Crystal record: Ta3Mo4 (C2/m)

This crystal was derived from Nb3Mo4 (C2/m; itself made from Mo by substitution) by replacing Nb by Ta.

How was it computed?
VASP relaxed the cell in r2SCAN, with PBE PAW potentials (Mo_sv, Ta_pv), a 450 eV cutoff, Gaussian smearing of 0.1 eV. A copy was also relaxed with the machine-learned potential PET-OMAD-S.

Computing times, on virtual CPUs of a shared server
Method | k-points | One run
r2SCAN (VASP) | 11×11×5 | not given
r2SCAN (GPAW) | 11×11×5 | 7.5 min on 8 CPUs
SCAN (VASP) | 11×11×5 | not given
PET-OMAD-S | n/a | under 1 s on 1 CPU
One run is the wall time to compute the 7-atom cell from scratch, at fixed geometry with those k-points, plus any analysis of its bands, orbitals and charges, which differs between methods.

The density of states is a broadened average over interpolated bands, and can be 20% or more from the value at the Fermi level itself.

Where are the atoms?
Monoclinic, C2/m (No. 12), with a = 10.243 Å, b = 3.205 Å, c = 7.132 Å, β = 97.6°
Ta 4i (0.1380, 0, 0.425), 2a (0, 0, 0)
Mo 4i (0.4242, 0, 0.283), 4i (0.7191, 0, 0.143)

What is known of its stability?
At 0 K, PET-OMAD-S finds no imaginary vibration in a supercell of 56 atoms.

What does the calculation predict?
Method | Formation energy (eV/atom) | Volume per atom (Å³) | Bulk modulus (GPa) | Density of states at E_F (states/eV per atom)
r2SCAN | −0.183 | 16.58 | n/a | 0.46
PET-OMAD-S | −0.164 | 16.21 | 227 | n/a

It has no band gap in r2SCAN, and the states at the Fermi level are mainly Mo d and Ta d.